Relaxed structures: Rh4PtGa5

One point defect at a time was put into Rh4PtGa5: Pt vacancy; C interstitial. The perfect cell has 40 atoms. Its lattice was held, and the atoms relaxed.

Rh4PtGa5 (P4/mmm), relaxed in PBEsol:
{"group": "P4/mmm", "cell": {"a": 2.922, "c": 16.041}, "sites": [["Ga", "1d", 0.5, 0.5, 0.5], ["Ga", "2h", 0.5, 0.5, 0.1093], ["Ga", "2h", 0.5, 0.5, 0.3056], ["Pt", "1a", 0, 0, 0], ["Rh", "2g", 0, 0, 0.208], ["Rh", "2g", 0, 0, 0.4035]]}

A neutral Pt vacancy in Rh4PtGa5 (P4/mmm), 40-atom cell, relaxed in r2SCAN:
{"group": "I4/mmm", "cell": {"a": 5.847, "c": 32.33}, "sites": [["Ga", "8f", 0.25, 0.25, 0.25], ["Ga", "16m", 0.2445, 0.2445, 0.0522], ["Ga", "16m", 0.248, 0.248, 0.3485], ["Pt", "2b", 0, 0, 0.5], ["Pt", "4c", 0, 0.5, 0], ["Rh", "4e", 0, 0, 0.1026], ["Rh", "4e", 0, 0, 0.1997], ["Rh", "4e", 0, 0, 0.2976], ["Rh", "4e", 0, 0, 0.3983], ["Rh", "8g", 0, 0.5, 0.1021], ["Rh", "8g", 0, 0.5, 0.2008]]}

A neutral Pt vacancy in Rh4PtGa5 (P4/mmm), 40-atom cell, relaxed in PBEsol:
{"group": "I4/mmm", "cell": {"a": 5.843, "c": 32.083}, "sites": [["Ga", "8f", 0.25, 0.25, 0.25], ["Ga", "16m", 0.2438, 0.2438, 0.052], ["Ga", "16m", 0.2479, 0.2479, 0.3486], ["Pt", "2b", 0, 0, 0.5], ["Pt", "4c", 0, 0.5, 0], ["Rh", "4e", 0, 0, 0.1028], ["Rh", "4e", 0, 0, 0.1998], ["Rh", "4e", 0, 0, 0.2978], ["Rh", "4e", 0, 0, 0.3986], ["Rh", "8g", 0, 0.5, 0.1019], ["Rh", "8g", 0, 0.5, 0.2008]]}

A neutral C interstitial in Rh4PtGa5 (P4/mmm), 40-atom cell, relaxed in r2SCAN:
41
Lattice="0 5.8474 0 -5.8474 0 0 2.9237 2.9237 16.1648" pbc="T T T"
Pt 0.031 2.9 0.366
Pt -2.974 5.905 0.366
Ga -1.471 1.478 1.84
Ga -4.395 4.402 1.84
Ga -1.471 4.402 1.845
Ga -4.395 1.478 1.906
Rh -2.927 2.946 3.447
Rh -0.014 2.945 3.403
Rh -2.928 5.859 3.403
Rh -0.015 5.858 3.447
Ga -4.395 1.478 4.949
Ga -1.471 1.478 4.95
Ga -4.395 4.402 4.95
Ga -1.471 4.402 4.956
Rh -2.934 2.94 6.502
Rh -0.009 2.94 6.477
Rh -2.934 5.865 6.477
Rh -0.009 5.864 6.502
Ga -4.395 1.478 8.018
Ga -1.471 1.478 8.031
Ga -1.471 4.402 8.019
Ga 1.452 4.402 8.031
Rh -2.943 2.93 9.559
Rh -0.005 2.935 9.553
Rh -2.938 5.869 9.553
Rh 0 5.874 9.559
Ga -1.471 4.402 10.97
Ga 1.452 4.402 11.138
Ga -1.471 7.326 11.138
Ga 1.452 7.326 11.154
Rh 0.006 2.924 12.749
Rh -2.949 5.88 12.749
Rh -2.955 2.919 12.784
Rh 0.012 5.885 12.784
C -1.471 4.402 12.987
Ga 1.452 7.326 14.326
Ga 1.452 4.402 14.461
Ga -1.471 7.326 14.461
Ga -1.471 4.402 14.926
Pt 0.114 5.987 15.976
Pt 2.791 8.664 15.976

A neutral C interstitial in Rh4PtGa5 (P4/mmm), 40-atom cell, relaxed in PBEsol:
41
Lattice="0 5.8434 0 -5.8434 0 0 2.9217 2.9217 16.0415" pbc="T T T"
Pt 0.015 2.913 0.31
Pt -2.956 5.885 0.31
Ga -1.47 1.477 1.807
Ga -4.392 4.399 1.807
Ga -1.47 4.399 1.831
Ga -4.392 1.477 1.854
Rh -2.927 2.942 3.392
Rh -0.01 2.939 3.358
Rh -2.931 5.86 3.358
Rh -0.013 5.856 3.392
Ga -4.392 1.477 4.902
Ga -1.47 1.477 4.9
Ga -4.392 4.399 4.9
Ga -1.47 4.399 4.902
Rh -2.931 2.939 6.441
Rh -0.01 2.939 6.424
Rh -2.931 5.86 6.424
Rh -0.01 5.859 6.441
Ga -4.392 1.477 7.95
Ga -1.47 1.477 7.969
Ga -1.47 4.399 7.957
Ga 1.451 4.399 7.969
Rh -2.945 2.925 9.491
Rh 0 2.929 9.487
Rh -2.94 5.869 9.487
Rh 0.004 5.873 9.491
Ga -1.47 4.399 10.873
Ga 1.451 4.399 11.067
Ga -1.47 7.321 11.067
Ga 1.451 7.321 11.091
Rh -2.951 2.918 12.715
Rh 0.004 2.925 12.679
Rh -2.944 5.873 12.679
Rh 0.01 5.88 12.715
C -1.47 4.399 12.869
Ga 1.451 7.321 14.266
Ga 1.451 4.399 14.369
Ga -1.47 7.321 14.369
Ga -1.47 4.399 14.802
Pt 0.095 5.964 15.924
Pt 2.808 8.677 15.924
